Relaxed structures: SnSSe

In SnSSe, every Sn atom was replaced by Ge, Zr or Hf. Each began in the structure of SnSSe, and the atoms and the lattice relaxed within its symmetry.

SnSSe (C2/m), relaxed in r2SCAN+D3(BJ) (our DFT code):
{"group": "C2/m", "cell": {"a": 13.805, "b": 3.744, "c": 6.471, "beta": 117.13}, "sites": [["S", "4i", 0.1168, 0.5, 0.2817], ["Se", "4i", 0.1304, 0, 0.7927], ["Sn", "2a", 0, 0, 0], ["Sn", "2d", 0, 0.5, 0.5]]}

SnSSe (C2/m), relaxed in PBE+D3(BJ) (GPAW):
{"group": "C2/m", "cell": {"a": 13.46, "b": 3.751, "c": 6.481, "beta": 117.96}, "sites": [["S", "4i", 0.122, 0.5, 0.2869], ["Se", "4i", 0.1363, 0, 0.7985], ["Sn", "2a", 0, 0, 0], ["Sn", "2d", 0, 0.5, 0.5]]}

SnSSe (C2/m), relaxed in rev-vdW-DF2 (CP2K):
{"group": "C2/m", "cell": {"a": 13.55, "b": 3.836, "c": 6.624, "beta": 118.31}, "sites": [["S", "4i", 0.1229, 0.5, 0.2877], ["Se", "4i", 0.1368, 0, 0.7987], ["Sn", "2a", 0, 0, 0], ["Sn", "2d", 0, 0.5, 0.5]]}

GeSSe (C2/m), relaxed in r2SCAN+D3(BJ) (our DFT code):
{"group": "C2/m", "cell": {"a": 13.456, "b": 3.508, "c": 6.049, "beta": 115.78}, "sites": [["Ge", "2a", 0, 0, 0], ["Ge", "2d", 0, 0.5, 0.5], ["S", "4i", 0.1116, 0.5, 0.2771], ["Se", "4i", 0.125, 0, 0.7864]]}

GeSSe (C2/m), relaxed in PBE+D3(BJ) (GPAW):
{"group": "C2/m", "cell": {"a": 13.166, "b": 3.508, "c": 6.065, "beta": 116.52}, "sites": [["Ge", "2a", 0, 0, 0], ["Ge", "2d", 0, 0.5, 0.5], ["S", "4i", 0.1162, 0.5, 0.2817], ["Se", "4i", 0.1306, 0, 0.7921]]}

GeSSe (C2/m), relaxed in rev-vdW-DF2 (CP2K):
{"group": "C2/m", "cell": {"a": 13.331, "b": 3.563, "c": 6.163, "beta": 116.39}, "sites": [["Ge", "2a", 0, 0, 0], ["Ge", "2d", 0, 0.5, 0.5], ["S", "4i", 0.116, 0.5, 0.281], ["Se", "4i", 0.1306, 0, 0.7914]]}

ZrSSe (C2/m), relaxed in r2SCAN+D3(BJ) (our DFT code):
{"group": "C2/m", "cell": {"a": 13.652, "b": 3.725, "c": 6.451, "beta": 117.31}, "sites": [["S", "4i", 0.116, 0.5, 0.2802], ["Se", "4i", 0.1321, 0, 0.7939], ["Zr", "2a", 0, 0, 0], ["Zr", "2d", 0, 0.5, 0.5]]}

ZrSSe (C2/m), relaxed in PBE+D3(BJ) (GPAW):
{"group": "C2/m", "cell": {"a": 13.35, "b": 3.676, "c": 6.367, "beta": 117.59}, "sites": [["S", "4i", 0.121, 0.5, 0.2851], ["Se", "4i", 0.1376, 0, 0.7993], ["Zr", "2a", 0, 0, 0], ["Zr", "2d", 0, 0.5, 0.5]]}

ZrSSe (C2/m), relaxed in rev-vdW-DF2 (CP2K):
{"group": "C2/m", "cell": {"a": 13.596, "b": 3.706, "c": 6.417, "beta": 117.16}, "sites": [["S", "4i", 0.1179, 0.5, 0.2817], ["Se", "4i", 0.135, 0, 0.7961], ["Zr", "2a", 0, 0, 0], ["Zr", "2d", 0, 0.5, 0.5]]}

HfSSe (C2/m), relaxed in r2SCAN+D3(BJ) (our DFT code):
{"group": "C2/m", "cell": {"a": 13.689, "b": 3.688, "c": 6.385, "beta": 116.88}, "sites": [["Hf", "2a", 0, 0, 0], ["Hf", "2d", 0, 0.5, 0.5], ["S", "4i", 0.1147, 0.5, 0.2788], ["Se", "4i", 0.1306, 0, 0.7922]]}

HfSSe (C2/m), relaxed in rev-vdW-DF2 (CP2K):
{"group": "C2/m", "cell": {"a": 13.502, "b": 3.668, "c": 6.35, "beta": 116.84}, "sites": [["Hf", "2a", 0, 0, 0], ["Hf", "2d", 0, 0.5, 0.5], ["S", "4i", 0.1174, 0.5, 0.2804], ["Se", "4i", 0.1342, 0, 0.7943]]}

ZrSSe (C2/m), held on the lattice of SnSSe, relaxed in r2SCAN+D3(BJ) (our DFT code):
{"group": "C2/m", "cell": {"a": 13.804, "b": 3.745, "c": 6.47, "beta": 117.13}, "sites": [["S", "4i", 0.114, 0.5, 0.2784], ["Se", "4i", 0.1302, 0, 0.7922], ["Zr", "2a", 0, 0, 0], ["Zr", "2d", 0, 0.5, 0.5]]}

ZrSSe (C2/m), held on the lattice of SnSSe, relaxed in PBE+D3(BJ) (GPAW):
{"group": "C2/m", "cell": {"a": 13.457, "b": 3.752, "c": 6.481, "beta": 117.95}, "sites": [["S", "4i", 0.1177, 0.5, 0.282], ["Se", "4i", 0.1347, 0, 0.7965], ["Zr", "2a", 0, 0, 0], ["Zr", "2d", 0, 0.5, 0.5]]}

ZrSSe (C2/m), held on the lattice of SnSSe, relaxed in rev-vdW-DF2 (CP2K):
{"group": "C2/m", "cell": {"a": 13.549, "b": 3.837, "c": 6.623, "beta": 118.29}, "sites": [["S", "4i", 0.1145, 0.5, 0.2787], ["Se", "4i", 0.1323, 0, 0.7934], ["Zr", "2a", 0, 0, 0], ["Zr", "2d", 0, 0.5, 0.5]]}
